Relaxed structures: LaAg2Al2

In LaAg2Al2, one Ag atom in 10 was replaced by Zn or Pb. All runs used one cell of 25 atoms, in which the atoms and the lattice relaxed.

LaAg2Al2 (I4/mmm), relaxed in r2SCAN+SOC:
{"group": "I4/mmm", "cell": {"a": 4.535, "c": 10.449}, "sites": [["Ag", "4d", 0, 0.5, 0.25], ["Al", "4e", 0, 0, 0.3772], ["La", "2a", 0, 0, 0]]}

LaAg2Al2 (I4/mmm), relaxed in HSE06:
{"group": "I4/mmm", "cell": {"a": 4.552, "c": 10.455}, "sites": [["Ag", "4d", 0, 0.5, 0.25], ["Al", "4e", 0, 0, 0.3779], ["La", "2a", 0, 0, 0]]}

Zn substituting for Ag in LaAg2Al2 (I4/mmm), 1 in 10, relaxed in r2SCAN:
{"group": "I-4", "cell": {"a": 10.095, "c": 10.489}, "sites": [["Ag", "2b", 0, 0, 0.5], ["Ag", "8g", 0.1009, 0.7, 0.4999], ["Ag", "8g", 0.101, 0.6989, 0.9999], ["Al", "4f", 0, 0.5, 0.6277], ["Al", "8g", 0.0987, 0.1982, 0.1266], ["Al", "8g", 0.0994, 0.1999, 0.3718], ["La", "2c", 0, 0.5, 0.25], ["La", "8g", 0.0993, 0.1985, 0.7524], ["Zn", "2a", 0, 0, 0]]}

Zn substituting for Ag in LaAg2Al2 (I4/mmm), 1 in 10, relaxed in PBEsol:
{"group": "I-4", "cell": {"a": 9.989, "c": 10.41}, "sites": [["Ag", "2b", 0, 0, 0.5], ["Ag", "8g", 0.1006, 0.7, 0.4999], ["Ag", "8g", 0.1009, 0.699, 0.9998], ["Al", "4f", 0, 0.5, 0.6275], ["Al", "8g", 0.0989, 0.1986, 0.1265], ["Al", "8g", 0.0995, 0.1998, 0.372], ["La", "2c", 0, 0.5, 0.25], ["La", "8g", 0.0993, 0.1986, 0.7524], ["Zn", "2a", 0, 0, 0]]}

Zn substituting for Ag in LaAg2Al2 (I4/mmm), 1 in 10, relaxed in r2SCAN+SOC:
{"group": "I-4", "cell": {"a": 10.093, "c": 10.484}, "sites": [["Ag", "2b", 0, 0, 0.5], ["Ag", "8g", 0.1009, 0.6989, 0.9999], ["Ag", "8g", 0.101, 0.7, 0.4999], ["Al", "4f", 0, 0.5, 0.6277], ["Al", "8g", 0.0987, 0.1983, 0.1266], ["Al", "8g", 0.0994, 0.1999, 0.3719], ["La", "2c", 0, 0.5, 0.25], ["La", "8g", 0.0993, 0.1985, 0.7523], ["Zn", "2a", 0, 0, 0]]}

Zn substituting for Ag in LaAg2Al2 (I4/mmm), 1 in 10, relaxed in HSE06:
{"group": "I-4", "cell": {"a": 10.116, "c": 10.521}, "sites": [["Ag", "2b", 0, 0, 0.5], ["Ag", "8g", 0.1004, 0.6996, 0.9996], ["Ag", "8g", 0.1011, 0.6996, 0.5], ["Al", "4f", 0, 0.5, 0.6285], ["Al", "8g", 0.0991, 0.1989, 0.1285], ["Al", "8g", 0.0996, 0.2003, 0.3719], ["La", "2c", 0, 0.5, 0.25], ["La", "8g", 0.0993, 0.1984, 0.7519], ["Zn", "2a", 0, 0, 0]]}

Pb substituting for Ag in LaAg2Al2 (I4/mmm), 1 in 10, relaxed in r2SCAN:
{"group": "I-4", "cell": {"a": 10.093, "c": 10.717}, "sites": [["Ag", "2b", 0, 0, 0.5], ["Ag", "8g", 0.0993, 0.6994, 0.5033], ["Ag", "8g", 0.1009, 0.6961, 0.9998], ["Al", "4f", 0, 0.5, 0.6297], ["Al", "8g", 0.0991, 0.1995, 0.3745], ["Al", "8g", 0.1063, 0.213, 0.1351], ["La", "2c", 0, 0.5, 0.25], ["La", "8g", 0.0985, 0.2001, 0.7481], ["Pb", "2a", 0, 0, 0]]}

Pb substituting for Ag in LaAg2Al2 (I4/mmm), 1 in 10, relaxed in PBEsol:
{"group": "I-4", "cell": {"a": 9.982, "c": 10.645}, "sites": [["Ag", "2b", 0, 0, 0.5], ["Ag", "8g", 0.0987, 0.6998, 0.5039], ["Ag", "8g", 0.1005, 0.6971, 0.9997], ["Al", "4f", 0, 0.5, 0.6296], ["Al", "8g", 0.099, 0.1999, 0.3745], ["Al", "8g", 0.1071, 0.2142, 0.1351], ["La", "2c", 0, 0.5, 0.25], ["La", "8g", 0.0983, 0.1996, 0.7485], ["Pb", "2a", 0, 0, 0]]}

Pb substituting for Ag in LaAg2Al2 (I4/mmm), 1 in 10, relaxed in r2SCAN+SOC:
{"group": "I-4", "cell": {"a": 10.091, "c": 10.708}, "sites": [["Ag", "2b", 0, 0, 0.5], ["Ag", "8g", 0.0994, 0.6996, 0.5033], ["Ag", "8g", 0.1014, 0.6956, 0], ["Al", "4f", 0, 0.5, 0.6296], ["Al", "8g", 0.0989, 0.1993, 0.3741], ["Al", "8g", 0.1062, 0.2129, 0.1345], ["La", "2c", 0, 0.5, 0.25], ["La", "8g", 0.0985, 0.2001, 0.7485], ["Pb", "2a", 0, 0, 0]]}

Pb substituting for Ag in LaAg2Al2 (I4/mmm), 1 in 10, relaxed in HSE06:
{"group": "I-4", "cell": {"a": 10.1, "c": 10.753}, "sites": [["Ag", "2b", 0, 0, 0.5], ["Ag", "8g", 0.1001, 0.6989, 0.5032], ["Ag", "8g", 0.1005, 0.6968, 0.9999], ["Al", "4f", 0, 0.5, 0.6304], ["Al", "8g", 0.0989, 0.1996, 0.3744], ["Al", "8g", 0.1062, 0.2125, 0.1364], ["La", "2c", 0, 0.5, 0.25], ["La", "8g", 0.0984, 0.1998, 0.7478], ["Pb", "2a", 0, 0, 0]]}
